Relaxed structures: Mg2SiO4

In Mg2SiO4, one Si atom in 4 was replaced by Al or Ga. All runs used one cell of 28 atoms, in which the atoms and the lattice relaxed.

Mg2SiO4 (I41/amd), relaxed in PBEsol (VASP):
{"group": "I4_1/amd", "origin": 2, "cell": {"a": 5.711, "c": 8.076}, "sites": [["Mg", "8d", 0, 0, 0.5], ["O", "16h", 0, 0.0108, 0.7554], ["Si", "4a", 0, 0.25, 0.875]]}

Al substituting for Si in Mg2SiO4 (I41/amd), 1 in 4, spin-polarized, relaxed in PBEsol (VASP):
{"group": "P-4m2", "cell": {"a": 5.74, "c": 8.155}, "sites": [["Al", "1a", 0, 0, 0], ["Mg", "4j", 0, 0.2524, 0.6243], ["Mg", "4k", 0.2486, 0.5, 0.8722], ["O", "4j", 0, 0.2523, 0.8704], ["O", "4j", 0, 0.2621, 0.3697], ["O", "4k", 0.2376, 0.5, 0.1305], ["O", "4k", 0.2627, 0.5, 0.6176], ["Si", "1c", 0.5, 0.5, 0.5], ["Si", "2g", 0, 0.5, 0.2506]]}

Ga substituting for Si in Mg2SiO4 (I41/amd), 1 in 4, spin-polarized, relaxed in PBEsol (VASP):
{"group": "P-4m2", "cell": {"a": 5.761, "c": 8.171}, "sites": [["Ga", "1a", 0, 0, 0], ["Mg", "4j", 0, 0.254, 0.6224], ["Mg", "4k", 0.2517, 0.5, 0.8708], ["O", "4j", 0, 0.2603, 0.8661], ["O", "4j", 0, 0.2618, 0.368], ["O", "4k", 0.2373, 0.5, 0.1298], ["O", "4k", 0.2627, 0.5, 0.6162], ["Si", "1c", 0.5, 0.5, 0.5], ["Si", "2g", 0, 0.5, 0.2488]]}
